Relaxed structures: CrPt3

In CrPt3, one Pt atom in 24 was replaced by Ga, Cd or Bi. All runs used one cell of 32 atoms, in which the atoms and the lattice relaxed.

CrPt3 (Pm-3m), spin-polarized, relaxed in HISS (doubtful):
{"group": "Pm-3m", "cell": {"a": 3.897}, "sites": [["Cr", "1a", 0, 0, 0], ["Pt", "3c", 0, 0.5, 0.5]]}

Ga substituting for Pt in CrPt3 (Pm-3m), 1 in 24, spin-polarized, relaxed in r2SCAN:
{"group": "P4/mmm", "cell": {"a": 7.808, "c": 7.743}, "sites": [["Cr", "4j", 0.2543, 0.2543, 0], ["Cr", "4k", 0.2483, 0.2483, 0.5], ["Ga", "1a", 0, 0, 0], ["Pt", "1b", 0, 0, 0.5], ["Pt", "1c", 0.5, 0.5, 0], ["Pt", "1d", 0.5, 0.5, 0.5], ["Pt", "2e", 0, 0.5, 0.5], ["Pt", "2f", 0, 0.5, 0], ["Pt", "8s", 0, 0.2472, 0.2423], ["Pt", "8t", 0.2488, 0.5, 0.2507]]}

Ga substituting for Pt in CrPt3 (Pm-3m), 1 in 24, spin-polarized, relaxed in PBEsol:
{"group": "P4/mmm", "cell": {"a": 7.744, "c": 7.684}, "sites": [["Cr", "4j", 0.2551, 0.2551, 0], ["Cr", "4k", 0.2485, 0.2485, 0.5], ["Ga", "1a", 0, 0, 0], ["Pt", "1b", 0, 0, 0.5], ["Pt", "1c", 0.5, 0.5, 0], ["Pt", "1d", 0.5, 0.5, 0.5], ["Pt", "2e", 0, 0.5, 0.5], ["Pt", "2f", 0, 0.5, 0], ["Pt", "8s", 0, 0.2476, 0.2429], ["Pt", "8t", 0.2489, 0.5, 0.2511]]}

Ga substituting for Pt in CrPt3 (Pm-3m), 1 in 24, spin-polarized, relaxed in HSE06:
{"group": "P4/mmm", "cell": {"a": 7.831, "c": 7.738}, "sites": [["Cr", "4j", 0.2536, 0.2536, 0], ["Cr", "4k", 0.2487, 0.2487, 0.5], ["Ga", "1a", 0, 0, 0], ["Pt", "1b", 0, 0, 0.5], ["Pt", "1c", 0.5, 0.5, 0], ["Pt", "1d", 0.5, 0.5, 0.5], ["Pt", "2e", 0, 0.5, 0.5], ["Pt", "2f", 0, 0.5, 0], ["Pt", "8s", 0, 0.2468, 0.2393], ["Pt", "8t", 0.2483, 0.5, 0.2477]]}

Ga substituting for Pt in CrPt3 (Pm-3m), 1 in 24, spin-polarized, relaxed in HISS (doubtful):
{"group": "P4/mmm", "cell": {"a": 7.834, "c": 7.769}, "sites": [["Cr", "4j", 0.2541, 0.2541, 0], ["Cr", "4k", 0.249, 0.249, 0.5], ["Ga", "1a", 0, 0, 0], ["Pt", "1b", 0, 0, 0.5], ["Pt", "1c", 0.5, 0.5, 0], ["Pt", "1d", 0.5, 0.5, 0.5], ["Pt", "2e", 0, 0.5, 0.5], ["Pt", "2f", 0, 0.5, 0], ["Pt", "8s", 0, 0.2463, 0.2427], ["Pt", "8t", 0.2479, 0.5, 0.2502]]}

Cd substituting for Pt in CrPt3 (Pm-3m), 1 in 24, spin-polarized, relaxed in r2SCAN:
{"group": "P4/mmm", "cell": {"a": 7.817, "c": 7.8}, "sites": [["Cd", "1a", 0, 0, 0], ["Cr", "4j", 0.2558, 0.2558, 0], ["Cr", "4k", 0.2493, 0.2493, 0.5], ["Pt", "1b", 0, 0, 0.5], ["Pt", "1c", 0.5, 0.5, 0], ["Pt", "1d", 0.5, 0.5, 0.5], ["Pt", "2e", 0, 0.5, 0.5], ["Pt", "2f", 0, 0.5, 0], ["Pt", "8s", 0, 0.2507, 0.25], ["Pt", "8t", 0.2495, 0.5, 0.2509]]}

Cd substituting for Pt in CrPt3 (Pm-3m), 1 in 24, spin-polarized, relaxed in PBEsol:
{"group": "P4/mmm", "cell": {"a": 7.748, "c": 7.741}, "sites": [["Cd", "1a", 0, 0, 0], ["Cr", "4j", 0.2567, 0.2567, 0], ["Cr", "4k", 0.2492, 0.2492, 0.5], ["Pt", "1b", 0, 0, 0.5], ["Pt", "1c", 0.5, 0.5, 0], ["Pt", "1d", 0.5, 0.5, 0.5], ["Pt", "2e", 0, 0.5, 0.5], ["Pt", "2f", 0, 0.5, 0], ["Pt", "8s", 0, 0.2508, 0.25], ["Pt", "8t", 0.2495, 0.5, 0.251]]}

Cd substituting for Pt in CrPt3 (Pm-3m), 1 in 24, spin-polarized, relaxed in HSE06:
{"group": "P4/mmm", "cell": {"a": 7.832, "c": 7.837}, "sites": [["Cd", "1a", 0, 0, 0], ["Cr", "4j", 0.2544, 0.2544, 0], ["Cr", "4k", 0.2496, 0.2496, 0.5], ["Pt", "1b", 0, 0, 0.5], ["Pt", "1c", 0.5, 0.5, 0], ["Pt", "1d", 0.5, 0.5, 0.5], ["Pt", "2e", 0, 0.5, 0.5], ["Pt", "2f", 0, 0.5, 0], ["Pt", "8s", 0, 0.2512, 0.2511], ["Pt", "8t", 0.2495, 0.5, 0.2511]]}

Cd substituting for Pt in CrPt3 (Pm-3m), 1 in 24, spin-polarized, relaxed in HISS (doubtful):
{"group": "P4/mmm", "cell": {"a": 7.855, "c": 7.821}, "sites": [["Cd", "1a", 0, 0, 0], ["Cr", "4j", 0.2551, 0.2551, 0], ["Cr", "4k", 0.2503, 0.2503, 0.5], ["Pt", "1b", 0, 0, 0.5], ["Pt", "1c", 0.5, 0.5, 0], ["Pt", "1d", 0.5, 0.5, 0.5], ["Pt", "2e", 0, 0.5, 0.5], ["Pt", "2f", 0, 0.5, 0], ["Pt", "8s", 0, 0.2511, 0.2517], ["Pt", "8t", 0.2499, 0.5, 0.2512]]}

Bi substituting for Pt in CrPt3 (Pm-3m), 1 in 24, spin-polarized, relaxed in r2SCAN:
{"group": "P4/mmm", "cell": {"a": 7.865, "c": 7.813}, "sites": [["Bi", "1a", 0, 0, 0], ["Cr", "4j", 0.261, 0.261, 0], ["Cr", "4k", 0.2505, 0.2505, 0.5], ["Pt", "1b", 0, 0, 0.5], ["Pt", "1c", 0.5, 0.5, 0], ["Pt", "1d", 0.5, 0.5, 0.5], ["Pt", "2e", 0, 0.5, 0.5], ["Pt", "2f", 0, 0.5, 0], ["Pt", "8s", 0, 0.2534, 0.2518], ["Pt", "8t", 0.2504, 0.5, 0.2519]]}

Bi substituting for Pt in CrPt3 (Pm-3m), 1 in 24, spin-polarized, relaxed in PBEsol:
{"group": "P4/mmm", "cell": {"a": 7.797, "c": 7.757}, "sites": [["Bi", "1a", 0, 0, 0], ["Cr", "4j", 0.2611, 0.2611, 0], ["Cr", "4k", 0.2503, 0.2503, 0.5], ["Pt", "1b", 0, 0, 0.5], ["Pt", "1c", 0.5, 0.5, 0], ["Pt", "1d", 0.5, 0.5, 0.5], ["Pt", "2e", 0, 0.5, 0.5], ["Pt", "2f", 0, 0.5, 0], ["Pt", "8s", 0, 0.2536, 0.2523], ["Pt", "8t", 0.2505, 0.5, 0.2517]]}

Bi substituting for Pt in CrPt3 (Pm-3m), 1 in 24, spin-polarized, relaxed in HSE06:
{"group": "P4/mmm", "cell": {"a": 7.888, "c": 7.814}, "sites": [["Bi", "1a", 0, 0, 0], ["Cr", "4j", 0.2602, 0.2602, 0], ["Cr", "4k", 0.2502, 0.2502, 0.5], ["Pt", "1b", 0, 0, 0.5], ["Pt", "1c", 0.5, 0.5, 0], ["Pt", "1d", 0.5, 0.5, 0.5], ["Pt", "2e", 0, 0.5, 0.5], ["Pt", "2f", 0, 0.5, 0], ["Pt", "8s", 0, 0.2527, 0.2513], ["Pt", "8t", 0.25, 0.5, 0.2515]]}

Bi substituting for Pt in CrPt3 (Pm-3m), 1 in 24, spin-polarized, relaxed in HISS (doubtful):
{"group": "P4/mmm", "cell": {"a": 7.901, "c": 7.817}, "sites": [["Bi", "1a", 0, 0, 0], ["Cr", "4j", 0.261, 0.261, 0], ["Cr", "4k", 0.2509, 0.2509, 0.5], ["Pt", "1b", 0, 0, 0.5], ["Pt", "1c", 0.5, 0.5, 0], ["Pt", "1d", 0.5, 0.5, 0.5], ["Pt", "2e", 0, 0.5, 0.5], ["Pt", "2f", 0, 0.5, 0], ["Pt", "8s", 0, 0.2534, 0.2527], ["Pt", "8t", 0.2506, 0.5, 0.2519]]}
